Crystal record: Ba2Sc2Ag2SeS5 (Cm)

Ba2Sc2Ag2SeS5 was built from SrLaAgSe3 (C2/m) by replacing 83.3% of the Se by S in an ordered pattern, then replacing Sr by Ba, then replacing La by Sc.

Method
Structure relaxed by r2SCAN in our DFT code. Also run on that structure: the hybrid HSE06 (our DFT code). Relaxed separately: PBEsol (our DFT code).

Computing times, on virtual CPUs of a shared AMD EPYC server
Method | k-points | One run
r2SCAN (our DFT code) | 6×3×6 | 2.5 min on 1 CPU
PBEsol (our DFT code) | 6×3×6 | 79 s on 1 CPU
r2SCAN+SOC (our DFT code) | 6×3×6 | 2.9 min on 2 CPUs
TM (VASP) | 6×3×6 | not given
HSE06 (our DFT code) | 3×2×3 | 1.7 min on 1 CPU
DD-RSH-CAM (our DFT code) | 3×2×3 | 2.2 min on 1 CPU
One run is the wall time to compute the 12-atom cell from scratch, at fixed geometry with those k-points, plus any analysis of its bands, orbitals and charges, which differs between methods. One run of DD-RSH-CAM (our DFT code) leaves out the run for its permittivity.

The formation energy's elemental references include the S8 molecule.

Structure
data_Ba2Sc2Ag2SeS5
_symmetry_space_group_name_H-M 'Cm'
_symmetry_Int_Tables_number 8
_cell_length_a 17.164
_cell_length_b 3.956
_cell_length_c 8.541
_cell_angle_alpha 90
_cell_angle_beta 102.5
_cell_angle_gamma 90
loop_
_atom_site_label
_atom_site_fract_x
_atom_site_fract_y
_atom_site_fract_z
S1 0.9995 0 0.9983
S2 0.4985 0 0.5042
Se1 0.1729 0 0.3722
S3 0.8226 0 0.6218
S4 0.1762 0 0.7895
S5 0.8253 0 0.2135
Ba1 0.363 0 0.9289
Ba2 0.6367 0 0.0624
Ag1 0.0154 0 0.71
Ag2 0.9836 0 0.2907
Sc1 0.3394 0 0.4233
Sc2 0.6669 0 0.5852

Properties
Band gap (eV): r2SCAN gives 0.87, HSE06 gives 1.52, PBEsol gives 0.49
Formation energy (eV/atom): r2SCAN gives −1.756, PBEsol gives −1.547
Volume per atom (Å³): r2SCAN gives 23.59, PBEsol gives 22.58
Bulk modulus (GPa): PBEsol gives 65
Harmonic-mean electron mass (m_e): r2SCAN gives 0.558, PBEsol gives 0.497

In r2SCAN the gap is indirect; the valence edge is mainly S p and Ag d. The hybrid DD-RSH-CAM in our DFT code disagrees on the band gap, giving 1.93 eV.

Stability
At 0 K, r2SCAN finds a vibration that is very soft or unstable.